Relaxed structures: Mn3PtO

A uniaxial stress strained Mn3PtO along [110]. Positive strain is tensile. The atoms and the rest of the lattice relaxed, so that the only stress is the imposed one.

Mn3PtO (P-4m2), -0.8% uniaxial strain along [110], spin-polarized, relaxed in r2SCAN (VASP):
{"group": "C222", "cell": {"a": 5.595, "b": 5.648, "c": 8.489}, "sites": [["Mn", "2b", 0, 0.5, 0], ["Mn", "2c", 0, 0.5, 0.5], ["Mn", "4k", 0.25, 0.25, 0.2361], ["Mn", "4k", 0.25, 0.25, 0.7362], ["O", "4j", 0, 0.5, 0.2501], ["Pt", "2a", 0, 0, 0], ["Pt", "2d", 0, 0, 0.5]]}

Mn3PtO (P-4m2), -0.8% uniaxial strain along [110], spin-polarized, relaxed in PBEsol (Quantum ESPRESSO):
{"group": "C222", "cell": {"a": 5.452, "b": 5.507, "c": 7.874}, "sites": [["Mn", "2b", 0, 0.5, 0], ["Mn", "2c", 0, 0.5, 0.5], ["Mn", "4k", 0.25, 0.25, 0.2364], ["Mn", "4k", 0.25, 0.25, 0.7376], ["O", "4j", 0, 0.5, 0.2506], ["Pt", "2a", 0, 0, 0], ["Pt", "2d", 0, 0, 0.5]]}

Mn3PtO (P-4m2), +0.8% uniaxial strain along [110], spin-polarized, relaxed in r2SCAN (VASP):
{"group": "C222", "cell": {"a": 5.633, "b": 5.685, "c": 8.431}, "sites": [["Mn", "2b", 0, 0.5, 0], ["Mn", "2c", 0, 0.5, 0.5], ["Mn", "4k", 0.25, 0.25, 0.2633], ["Mn", "4k", 0.25, 0.25, 0.7633], ["O", "4j", 0, 0.5, 0.2506], ["Pt", "2a", 0, 0, 0], ["Pt", "2d", 0, 0, 0.5]]}

Mn3PtO (P-4m2), +0.8% uniaxial strain along [110], spin-polarized, relaxed in PBEsol (Quantum ESPRESSO) (doubtful: the cells may differ in a second way, such as a distortion that only some of them made, so their differences needn't come from the stated change):
{"group": "C222", "cell": {"a": 5.481, "b": 5.54, "c": 7.817}, "sites": [["Mn", "2b", 0, 0.5, 0], ["Mn", "2c", 0, 0.5, 0.5], ["Mn", "4k", 0.25, 0.25, 0.2571], ["Mn", "4k", 0.25, 0.25, 0.7648], ["O", "4j", 0, 0.5, 0.2526], ["Pt", "2a", 0, 0, 0], ["Pt", "2d", 0, 0, 0.5]]}

Mn3PtO (P-4m2), +1.6% uniaxial strain along [110], spin-polarized, relaxed in r2SCAN (VASP):
{"group": "C222", "cell": {"a": 5.624, "b": 5.73, "c": 8.405}, "sites": [["Mn", "2b", 0, 0.5, 0], ["Mn", "2c", 0, 0.5, 0.5], ["Mn", "4k", 0.25, 0.25, 0.2632], ["Mn", "4k", 0.25, 0.25, 0.7632], ["O", "4j", 0, 0.5, 0.2499], ["Pt", "2a", 0, 0, 0], ["Pt", "2d", 0, 0, 0.5]]}

Mn3PtO (P-4m2), +1.6% uniaxial strain along [110], spin-polarized, relaxed in PBEsol (Quantum ESPRESSO) (doubtful: the cells may differ in a second way, such as a distortion that only some of them made, so their differences needn't come from the stated change):
{"group": "C222", "cell": {"a": 5.47, "b": 5.584, "c": 7.794}, "sites": [["Mn", "2b", 0, 0.5, 0], ["Mn", "2c", 0, 0.5, 0.5], ["Mn", "4k", 0.25, 0.25, 0.2647], ["Mn", "4k", 0.25, 0.25, 0.757], ["O", "4j", 0, 0.5, 0.248], ["Pt", "2a", 0, 0, 0], ["Pt", "2d", 0, 0, 0.5]]}

Mn3PtO (P-4m2), +1.6% uniaxial strain along [110], other dimensions held, spin-polarized, relaxed in r2SCAN (VASP):
{"group": "C222", "cell": {"a": 5.64, "b": 5.73, "c": 4.229}, "sites": [["Mn", "2b", 0, 0.5, 0], ["Mn", "4k", 0.25, 0.25, 0.5271], ["O", "2c", 0, 0.5, 0.5], ["Pt", "2a", 0, 0, 0]]}

Mn3PtO (P-4m2), +1.6% uniaxial strain along [110], other dimensions held, spin-polarized, relaxed in PBEsol (Quantum ESPRESSO):
{"group": "C222", "cell": {"a": 5.496, "b": 5.584, "c": 3.923}, "sites": [["Mn", "2b", 0, 0.5, 0], ["Mn", "4k", 0.25, 0.25, 0.5255], ["O", "2c", 0, 0.5, 0.5], ["Pt", "2a", 0, 0, 0]]}
